Sr2CaPbO (P4/mmm)

This crystal was derived from Ba3PbO (Pm-3m) by replacing Ba by Sr, then replacing 33.3% of the Sr by Ca in an ordered pattern.

How was it computed?
PBEsol: plane-wave DFT (GPAW), gave the structure
HSE06: hybrid DFT (VASP), at the PBEsol geometry
MACE-MPA-0: machine-learned potential, relaxed for itself
LAK: meta-GGA DFT (VASP), relaxed for itself

Computing times, on virtual CPUs of a shared server
Method | k-points | One run
PBEsol (GPAW) | 5×5×5 | 75 s on 2 CPUs
LAK (VASP) | 5×5×5 | not given
HSE06 (VASP) | 3×3×3 | not given
MACE-MPA-0 | n/a | under 1 s on 1 CPU
One run is the wall time to compute the 5-atom cell from scratch, at fixed geometry with those k-points, plus any analysis of its bands, orbitals and charges, which differs between methods.

Spin-orbit coupling is left out of the properties listed below, though the crystal holds Pb.

What does the calculation predict?
Property | Method and value
Band gap (eV) | PBEsol gives 0.00, HSE06 gives 0.36
Formation energy (eV/atom) | PBEsol gives −1.537, MACE-MPA-0 gives −1.537, LAK gives −1.615
Volume per atom (Å³) | PBEsol gives 25.40, MACE-MPA-0 gives 26.53, LAK gives 26.99
Bulk modulus (GPa) | PBEsol gives 49, MACE-MPA-0 gives 47

It has no band gap in PBEsol.

What is known of its stability?
At 0 K, PBEsol finds no imaginary vibration at the zone centre.

Where are the atoms?
The crystal is tetragonal (P4/mmm). Its primitive cell in extended XYZ format, in Å:
5
Lattice="5.0939 0 0 0 4.8945 0 0 0 5.0939" pbc="T T T"
O 2.547 2.447 2.547
Ca 2.547 0 2.547
Sr 0 2.447 2.547
Sr 2.547 2.447 0
Pb 0 0 0